Relaxed structures: Pt6GaBi

In Pt6GaBi, one Ga atom in 4 was replaced by Zn, Ge or Hg. All runs used one cell of 32 atoms, in which the atoms and the lattice relaxed.

Pt6GaBi (P4/mmm), relaxed in PBE (Quantum ESPRESSO):
{"group": "P4/mmm", "cell": {"a": 4.072, "c": 8.051}, "sites": [["Bi", "1a", 0, 0, 0], ["Ga", "1b", 0, 0, 0.5], ["Pt", "1c", 0.5, 0.5, 0], ["Pt", "1d", 0.5, 0.5, 0.5], ["Pt", "4i", 0, 0.5, 0.269]]}

Zn substituting for Ga in Pt6GaBi (P4/mmm), 1 in 4, relaxed in PBE (Quantum ESPRESSO):
{"group": "I4/mmm", "cell": {"a": 8.131, "c": 16.112}, "sites": [["Bi", "4d", 0, 0.5, 0.25], ["Bi", "4e", 0, 0, 0.2496], ["Ga", "2b", 0, 0, 0.5], ["Ga", "4c", 0, 0.5, 0], ["Pt", "8f", 0.25, 0.25, 0.25], ["Pt", "8h", 0.2462, 0.2462, 0], ["Pt", "16n", 0, 0.2489, 0.3859], ["Pt", "16n", 0, 0.2512, 0.1171], ["Zn", "2a", 0, 0, 0]]}

Ge substituting for Ga in Pt6GaBi (P4/mmm), 1 in 4, relaxed in PBE (Quantum ESPRESSO):
{"group": "I4/mmm", "cell": {"a": 8.169, "c": 16.11}, "sites": [["Bi", "4d", 0, 0.5, 0.25], ["Bi", "4e", 0, 0, 0.245], ["Ga", "2b", 0, 0, 0.5], ["Ga", "4c", 0, 0.5, 0], ["Ge", "2a", 0, 0, 0], ["Pt", "8f", 0.25, 0.25, 0.25], ["Pt", "8h", 0.2276, 0.2276, 0.5], ["Pt", "16n", 0, 0.2474, 0.1046], ["Pt", "16n", 0, 0.2569, 0.3757]]}

Hg substituting for Ga in Pt6GaBi (P4/mmm), 1 in 4, relaxed in PBE (Quantum ESPRESSO):
{"group": "I4/mmm", "cell": {"a": 8.193, "c": 16.068}, "sites": [["Bi", "4d", 0, 0.5, 0.25], ["Bi", "4e", 0, 0, 0.2459], ["Ga", "2b", 0, 0, 0.5], ["Ga", "4c", 0, 0.5, 0], ["Hg", "2a", 0, 0, 0], ["Pt", "8f", 0.25, 0.25, 0.25], ["Pt", "8h", 0.2498, 0.2498, 0], ["Pt", "16n", 0, 0.244, 0.3851], ["Pt", "16n", 0, 0.2626, 0.119]]}
